Relaxed structures: PuRh3

Biaxial strain was applied to PuRh3 in the (110) plane. Positive strain is tensile. The atoms and the rest of the lattice relaxed, so that the only stress is the imposed one.

PuRh3 (Pm-3m), relaxed in rVV10 (VASP):
{"group": "Pm-3m", "cell": {"a": 4.04}, "sites": [["Pu", "1a", 0, 0, 0], ["Rh", "3c", 0, 0.5, 0.5]]}

PuRh3 (Pm-3m), relaxed in MS-B86bl (VASP):
{"group": "Pm-3m", "cell": {"a": 3.942}, "sites": [["Pu", "1a", 0, 0, 0], ["Rh", "3c", 0, 0.5, 0.5]]}

PuRh3 (Pm-3m), +1% biaxial strain in the (110) plane, relaxed in r2SCAN (our DFT code):
{"group": "Cmmm", "cell": {"a": 5.561, "b": 5.67, "c": 4.009}, "sites": [["Pu", "2a", 0, 0, 0], ["Rh", "2b", 0, 0.5, 0], ["Rh", "4f", 0.25, 0.25, 0.5]]}

PuRh3 (Pm-3m), +1% biaxial strain in the (110) plane, relaxed in PBEsol (VASP):
{"group": "Cmmm", "cell": {"a": 5.504, "b": 5.617, "c": 3.972}, "sites": [["Pu", "2a", 0, 0, 0], ["Rh", "2b", 0, 0.5, 0], ["Rh", "4f", 0.25, 0.25, 0.5]]}

PuRh3 (Pm-3m), +1% biaxial strain in the (110) plane, relaxed in rVV10 (VASP):
{"group": "Cmmm", "cell": {"a": 5.655, "b": 5.77, "c": 4.08}, "sites": [["Pu", "2a", 0, 0, 0], ["Rh", "2b", 0, 0.5, 0], ["Rh", "4f", 0.25, 0.25, 0.5]]}

PuRh3 (Pm-3m), +1% biaxial strain in the (110) plane, relaxed in MS-B86bl (VASP):
{"group": "Cmmm", "cell": {"a": 5.518, "b": 5.631, "c": 3.982}, "sites": [["Pu", "2a", 0, 0, 0], ["Rh", "2b", 0, 0.5, 0], ["Rh", "4f", 0.25, 0.25, 0.5]]}

PuRh3 (Pm-3m), +2% biaxial strain in the (110) plane, relaxed in r2SCAN (our DFT code):
{"group": "Cmmm", "cell": {"a": 5.514, "b": 5.726, "c": 4.049}, "sites": [["Pu", "2a", 0, 0, 0], ["Rh", "2b", 0, 0.5, 0], ["Rh", "4f", 0.25, 0.25, 0.5]]}

PuRh3 (Pm-3m), +2% biaxial strain in the (110) plane, relaxed in PBEsol (VASP):
{"group": "Cmmm", "cell": {"a": 5.455, "b": 5.673, "c": 4.011}, "sites": [["Pu", "2a", 0, 0, 0], ["Rh", "2b", 0, 0.5, 0], ["Rh", "4f", 0.25, 0.25, 0.5]]}

PuRh3 (Pm-3m), +2% biaxial strain in the (110) plane, relaxed in rVV10 (VASP):
{"group": "Cmmm", "cell": {"a": 5.606, "b": 5.827, "c": 4.12}, "sites": [["Pu", "2a", 0, 0, 0], ["Rh", "2b", 0, 0.5, 0], ["Rh", "4f", 0.25, 0.25, 0.5]]}

PuRh3 (Pm-3m), +2% biaxial strain in the (110) plane, relaxed in MS-B86bl (VASP):
{"group": "Cmmm", "cell": {"a": 5.472, "b": 5.687, "c": 4.021}, "sites": [["Pu", "2a", 0, 0, 0], ["Rh", "2b", 0, 0.5, 0], ["Rh", "4f", 0.25, 0.25, 0.5]]}

PuRh3 (Pm-3m), +3% biaxial strain in the (110) plane, relaxed in r2SCAN (our DFT code):
{"group": "Cmmm", "cell": {"a": 5.473, "b": 5.782, "c": 4.088}, "sites": [["Pu", "2a", 0, 0, 0], ["Rh", "2b", 0, 0.5, 0], ["Rh", "4f", 0.25, 0.25, 0.5]]}

PuRh3 (Pm-3m), +3% biaxial strain in the (110) plane, relaxed in PBEsol (VASP):
{"group": "Cmmm", "cell": {"a": 5.412, "b": 5.728, "c": 4.051}, "sites": [["Pu", "2a", 0, 0, 0], ["Rh", "2b", 0, 0.5, 0], ["Rh", "4f", 0.25, 0.25, 0.5]]}

PuRh3 (Pm-3m), +3% biaxial strain in the (110) plane, relaxed in rVV10 (VASP):
{"group": "Cmmm", "cell": {"a": 5.563, "b": 5.884, "c": 4.161}, "sites": [["Pu", "2a", 0, 0, 0], ["Rh", "2b", 0, 0.5, 0], ["Rh", "4f", 0.25, 0.25, 0.5]]}

PuRh3 (Pm-3m), +3% biaxial strain in the (110) plane, relaxed in MS-B86bl (VASP):
{"group": "Cmmm", "cell": {"a": 5.429, "b": 5.743, "c": 4.061}, "sites": [["Pu", "2a", 0, 0, 0], ["Rh", "2b", 0, 0.5, 0], ["Rh", "4f", 0.25, 0.25, 0.5]]}

PuRh3 (Pm-3m), +3% biaxial strain in the (110) plane, other dimensions held, relaxed in r2SCAN (our DFT code):
{"group": "Cmmm", "cell": {"a": 5.613, "b": 5.782, "c": 4.088}, "sites": [["Pu", "2a", 0, 0, 0], ["Rh", "2b", 0, 0.5, 0], ["Rh", "4f", 0.25, 0.25, 0.5]]}

PuRh3 (Pm-3m), +3% biaxial strain in the (110) plane, other dimensions held, relaxed in PBEsol (VASP):
{"group": "Cmmm", "cell": {"a": 5.562, "b": 5.728, "c": 4.051}, "sites": [["Pu", "2a", 0, 0, 0], ["Rh", "2b", 0, 0.5, 0], ["Rh", "4f", 0.25, 0.25, 0.5]]}

PuRh3 (Pm-3m), +3% biaxial strain in the (110) plane, other dimensions held, relaxed in rVV10 (VASP):
{"group": "Cmmm", "cell": {"a": 5.712, "b": 5.884, "c": 4.161}, "sites": [["Pu", "2a", 0, 0, 0], ["Rh", "2b", 0, 0.5, 0], ["Rh", "4f", 0.25, 0.25, 0.5]]}

PuRh3 (Pm-3m), +3% biaxial strain in the (110) plane, other dimensions held, relaxed in MS-B86bl (VASP):
{"group": "Cmmm", "cell": {"a": 5.575, "b": 5.743, "c": 4.061}, "sites": [["Pu", "2a", 0, 0, 0], ["Rh", "2b", 0, 0.5, 0], ["Rh", "4f", 0.25, 0.25, 0.5]]}
